Crystal record: Hg4Zn4Se3S5 (P1)

Hg4Zn4Se3S5 was derived from HgZnS2 (Pna21) by replacing 37.5% of the S by Se in an ordered pattern.

Structure relaxed by r2SCAN in a DFT program. Relaxed separately: the hybrid HSE06 and PBEsol.

Computing times, on virtual CPUs of a shared Intel Xeon server
Method | k-points | One run
r2SCAN | 4×3×4 | 3.2 min on 8 CPUs
PBEsol | 4×3×4 | 2.8 min on 2 CPUs
HSE06 | 3×2×3 | 4.1 min on 4 CPUs
One run is the wall time to compute the 16-atom cell from scratch, at fixed geometry with those k-points, plus any analysis of its bands, orbitals and charges, which differs between methods. Semilocal runs correct the energies, forces and stresses of HSE06 for a coarse k-mesh, and a single run's time leaves them out.

Spin-orbit coupling is left out of the properties listed below, though the crystal holds Hg. The formation energy's elemental references include the S8 molecule. The HSE06 k-mesh is coarse, which can put its gap about 0.05 eV off.

Method | Band gap (eV) | Formation energy (eV/atom) | Volume per atom (Å³) | Harmonic-mean electron mass (m_e)
r2SCAN | 0.81 | −0.580 | 23.74 | 0.091
HSE06 | 1.39 | −0.596 | 23.95 | 0.117
PBEsol | 0.37 | −0.475 | 23.21 | n/a

In r2SCAN the gap is direct; the valence edge is mainly S p and Se p; the conduction edge is mainly Hg s and Zn s.

At 0 K, r2SCAN finds no imaginary vibration at the zone centre.

The crystal is triclinic (P1). Its primitive cell in extended XYZ format, in Å:
16
Lattice="-7.0377 0.0121 0.0048 0.014 -8.1258 -0.0072 -0.0045 0.0059 6.6415" pbc="T T T"
S -0.453 -4.94 4.277
S -6.54 -3.136 0.967
S -3.074 -0.917 0.964
S -3.964 -7.217 4.269
S -4.217 -2.931 4.029
Se -0.72 -1.16 4.052
Se -6.319 -6.98 0.741
Se -2.813 -5.158 0.713
Zn -0.485 -4.993 6.611
Zn -6.439 -3.092 3.306
Zn -3.073 -1.012 3.305
Zn -4.006 -7.165 6.603
Hg -0.671 -1.035 0.07
Hg -6.393 -7.08 3.408
Hg -2.865 -5.052 3.369
Hg -4.194 -2.995 6.595